Relaxed structures: Al5AsSb4

One point defect at a time was put into Al5AsSb4: Sb vacancy (site 1 of 2); O interstitial. The perfect cell has 50 atoms. Its lattice was held, and the atoms relaxed.

A neutral Sb vacancy (site 1 of 2) in Al5AsSb4 (Imm2), 50-atom cell, spin-polarized, relaxed in r2SCAN:
49
Lattice="8.5992 0 -6.0664 4.2996 0 12.1329 6.4494 -10.7511 3.0332" pbc="T T T"
Al 6.468 -0.006 -3.183
Al 10.764 -4.355 -2.985
As 15.054 -10.739 -1.519
Sb 6.435 -2.106 -1.514
Sb 10.69 -2.087 -1.549
Sb 10.922 -6.461 -1.351
Al 4.212 -2.05 -0.041
Al 8.668 -6.427 0.059
Al 8.58 -2.053 0.095
Al 13.113 -6.246 0.344
Sb 8.607 -8.681 1.511
Sb 12.919 -8.668 1.519
Sb 4.336 -4.233 1.511
As 4.279 -0.038 1.48
As 8.59 -0.032 1.532
Sb 8.86 -4.252 1.603
Al 10.701 -0.03 2.924
Al 6.558 -4.344 3.034
Al 10.763 -8.757 3.085
Al 15.046 -8.778 3.102
Al 6.436 -8.741 3.063
Al 11.25 -4.309 3.058
Sb 10.803 -6.512 4.549
Sb 14.975 -6.486 4.473
Sb 6.494 -2.111 4.531
Sb 6.455 -6.516 4.563
Sb 10.765 -2.125 4.575
Al 4.288 -1.601 5.848
Al 8.603 -10.705 5.885
Al 12.883 -10.739 5.899
Al 12.915 -6.483 6.144
Al 8.623 -6.39 6.077
Al 12.928 -1.991 6.114
Al 8.61 -2.048 6.167
Sb 17.174 -8.636 7.55
Sb 12.936 -8.684 7.646
Sb 8.607 -8.635 7.574
Sb 8.307 -4.26 7.644
Sb 12.853 -4.243 7.611
As 8.621 -0.013 7.604
Al 5.656 -4.529 8.759
Al 6.48 -0.058 8.983
Al 10.604 -4.309 9.104
Al 10.747 -8.722 9.161
Al 15.107 -8.711 9.238
Sb 6.344 -2.275 10.46
Sb 10.779 -6.489 10.64
As 10.737 -10.73 10.68
Al 8.561 -6.407 12.103

A neutral Sb vacancy (site 1 of 2) in Al5AsSb4 (Imm2), 50-atom cell, spin-polarized, relaxed in PBEsol:
49
Lattice="8.5786 0 -6.0463 4.2893 0 12.0927 6.434 -10.7198 3.0232" pbc="T T T"
Al 6.455 -0.004 -3.178
Al 10.736 -4.351 -2.968
As 15.021 -10.71 -1.518
Sb 6.416 -2.096 -1.509
Sb 10.653 -2.08 -1.546
Sb 10.933 -6.433 -1.313
Al 4.186 -2.05 -0.058
Al 8.656 -6.407 0.059
Al 8.552 -2.054 0.101
Al 13.114 -6.174 0.396
Sb 8.587 -8.658 1.509
Sb 12.891 -8.628 1.506
Sb 4.325 -4.213 1.507
As 4.267 -0.045 1.472
As 8.565 -0.035 1.534
Sb 8.852 -4.243 1.608
Al 10.668 -0.033 2.923
Al 6.414 -8.716 3.048
Al 6.546 -4.334 3.023
Al 11.25 -4.288 3.018
Al 15.009 -8.755 3.092
Al 10.742 -8.732 3.076
Sb 14.937 -6.455 4.44
Sb 10.784 -6.481 4.52
Sb 6.478 -2.111 4.522
Sb 6.436 -6.498 4.555
Sb 10.735 -2.134 4.561
Al 4.268 -1.617 5.848
Al 8.586 -10.67 5.865
Al 12.846 -10.71 5.884
Al 12.887 -6.464 6.122
Al 8.608 -6.357 6.054
Al 12.904 -1.992 6.083
Al 8.586 -2.045 6.156
Sb 8.585 -8.601 7.545
Sb 17.125 -8.599 7.52
Sb 12.91 -8.658 7.628
Sb 8.268 -4.245 7.637
Sb 12.821 -4.229 7.585
As 8.601 -0.006 7.583
Al 5.603 -4.548 8.67
Al 6.462 -0.068 8.957
Al 10.719 -8.708 9.13
Al 10.575 -4.297 9.071
Al 15.077 -8.668 9.221
Sb 6.32 -2.311 10.389
Sb 10.762 -6.474 10.602
As 10.706 -10.699 10.663
Al 8.54 -6.375 12.053

A neutral O interstitial in Al5AsSb4 (Imm2), 50-atom cell, relaxed in r2SCAN:
51
Lattice="8.5992 0 -6.0664 4.2996 0 12.1329 6.4494 -10.7511 3.0332" pbc="T T T"
As 8.593 -0.013 -4.557
Al 10.715 -4.271 -3.059
Sb 10.735 -6.576 -1.796
Sb 6.433 -2.064 -1.557
Sb 10.735 -2.12 -1.474
Al 12.897 -10.736 -0.188
Al 8.547 -1.939 0.048
Al 4.314 -2.002 0.054
Al 9.181 -6.37 0.392
Al 12.318 -6.362 0.373
O 10.749 -6.06 1.265
Sb 12.883 -8.698 1.535
Sb 4.283 -4.249 1.497
Sb 13.102 -4.076 1.548
Sb 8.589 -8.691 1.554
Sb 8.358 -4.094 1.574
As 4.288 -0.071 1.579
Al 10.743 -4.797 2.594
Al 10.761 -0.075 2.863
Al 2.133 -0.038 2.908
Al 6.454 -0.023 2.858
Al 6.434 -8.715 3.143
Al 15.052 -8.732 3.075
Al 10.739 -8.84 3.15
Al 6.312 -4.343 3.207
Sb 10.737 -2.264 4.383
As 15.051 -10.711 4.555
Sb 10.719 -6.564 4.584
Sb 15.091 -6.508 4.562
Sb 6.466 -2.063 4.569
Sb 6.233 -6.535 4.71
Al 12.828 -1.984 6.029
Al 8.519 -6.459 6.101
Al 12.903 -6.438 6.104
Al 8.674 -2.032 6.074
Al 4.325 -1.912 6.114
Sb 12.872 -8.686 7.535
Sb 17.245 -8.729 7.548
Sb 12.872 -4.196 7.535
Sb 8.615 -8.665 7.595
Sb 8.67 -4.254 7.592
As 8.608 -0.018 7.559
Al 15.053 -8.855 9.028
Al 10.782 -8.677 9.192
Al 6.572 -4.264 9.203
Al 10.803 -4.342 9.19
As 10.757 -10.696 10.622
Sb 6.464 -2.041 10.637
Sb 10.953 -6.492 10.746
Al 12.905 -10.741 11.962
Al 8.688 -6.479 12.172

A neutral O interstitial in Al5AsSb4 (Imm2), 50-atom cell, relaxed in PBEsol:
51
Lattice="8.5786 0 -6.0463 4.2893 0 12.0927 6.434 -10.7198 3.0232" pbc="T T T"
As 8.573 -0.013 -4.542
Al 10.688 -4.262 -3.053
Sb 10.709 -6.567 -1.801
Sb 6.416 -2.061 -1.559
Sb 10.708 -2.121 -1.464
Al 12.867 -10.702 -0.192
Al 8.52 -1.93 0.05
Al 4.308 -1.994 0.054
Al 9.146 -6.34 0.377
Al 12.3 -6.335 0.355
O 10.723 -6.03 1.252
Sb 8.565 -8.659 1.547
Sb 12.85 -8.668 1.526
Sb 4.277 -4.241 1.487
Sb 13.082 -4.055 1.543
Sb 8.323 -4.077 1.579
As 4.274 -0.068 1.579
Al 10.717 -4.764 2.587
Al 6.438 -0.026 2.843
Al 10.736 -0.09 2.859
Al 2.124 -0.042 2.902
Al 10.712 -8.809 3.134
Al 6.421 -8.679 3.14
Al 15.016 -8.705 3.059
Al 6.284 -4.344 3.217
Sb 10.71 -2.303 4.339
As 15.018 -10.674 4.546
Sb 15.058 -6.491 4.549
Sb 10.69 -6.54 4.566
Sb 6.458 -2.057 4.557
Sb 6.178 -6.524 4.729
Al 8.669 -2.031 6.049
Al 12.78 -1.971 5.996
Al 8.489 -6.439 6.072
Al 12.871 -6.413 6.085
Al 4.318 -1.896 6.091
Sb 12.832 -8.661 7.506
Sb 17.212 -8.71 7.521
Sb 12.836 -4.173 7.507
As 8.587 -0.023 7.534
Sb 8.599 -8.638 7.569
Sb 8.661 -4.244 7.567
Al 15.015 -8.842 8.982
Al 10.752 -8.634 9.171
Al 10.78 -4.351 9.175
Al 6.568 -4.25 9.179
As 10.729 -10.657 10.593
Sb 6.446 -2.03 10.607
Sb 10.975 -6.479 10.749
Al 12.874 -10.707 11.92
Al 8.678 -6.467 12.122
